NaRbSe (P4/nmm)

This crystal was derived from NaLiSe (P4/nmm) by replacing Li by Rb.

How was it computed?
VASP relaxed the cell in HSE06, with PBE PAW potentials (Na_pv, Se, Rb_sv), a 520 eV cutoff, Gaussian smearing of 0.02 eV, 25% exact exchange screened at 0.2 1/Å, and energies, forces and stresses corrected to twice the k-points along each axis by r2SCAN's change. That geometry also served for PBEsol+SOC (GPAW). A copy was also relaxed with r2SCAN (VASP).

Computing times, on virtual CPUs of a shared AMD EPYC server
Method | k-points | One run
HSE06 (VASP) | 5×5×3 | not given
r2SCAN (VASP) | 6×6×3 | not given
PBEsol+SOC (GPAW) | 6×6×3 | 79 s on 2 CPUs
SCAN (GPAW) | 6×6×3 | 2.2 min on 2 CPUs
rMS-RPBEl (VASP) | 6×6×3 | not given
DD-r2SCANH (VASP) | 3×3×2 | not given
One run is the wall time to compute the 6-atom cell from scratch, at fixed geometry with those k-points, plus any analysis of its bands, orbitals and charges, which differs between methods. One run of DD-r2SCANH (VASP) leaves out the run for its permittivity. Semilocal runs correct the energies, forces and stresses of HSE06 (VASP) for a coarse k-mesh, and a single run's time leaves them out.

A machine-learned potential finds that this structure, once disturbed, distorts and gains at least 179 meV per atom.

What does the calculation predict?
Property | HSE06 | r2SCAN | PBEsol+SOC
Band gap (eV) | 2.08 | 1.79 | 1.08
Formation energy (eV/atom) | −0.921 | −1.020 | n/a
Volume per atom (Å³) | 34.86 | 34.00 | n/a
Harmonic-mean electron mass (m_e) | n/a | 0.282 | 0.244
Harmonic-mean hole mass (m_e) | n/a | n/a | 1.45

In HSE06 the gap is indirect; the conduction edge is mainly Se s, Na s and Rb s. The hybrid DD-r2SCANH in the program VASP disagrees on the band gap, giving 2.97 eV. rMS-RPBEl in the program VASP disagrees on the volume per atom, giving 38.41 Å³.

What is known of its stability?
At 0 K, PBEsol in the program VASP finds it unstable, with imaginary vibration at the zone centre (down to 80i cm⁻¹).

Where are the atoms?
{"space_group": "P4/nmm (No. 129, origin choice 1)", "abc_angstrom": [5.01, 5.01, 8.334], "angles": [90, 90, 90], "sites": [["Rb", "2a", 0, 0, 0], ["Na", "2c", 0.5, 0, 0.4022], ["Se", "2c", 0, 0.5, 0.266]]}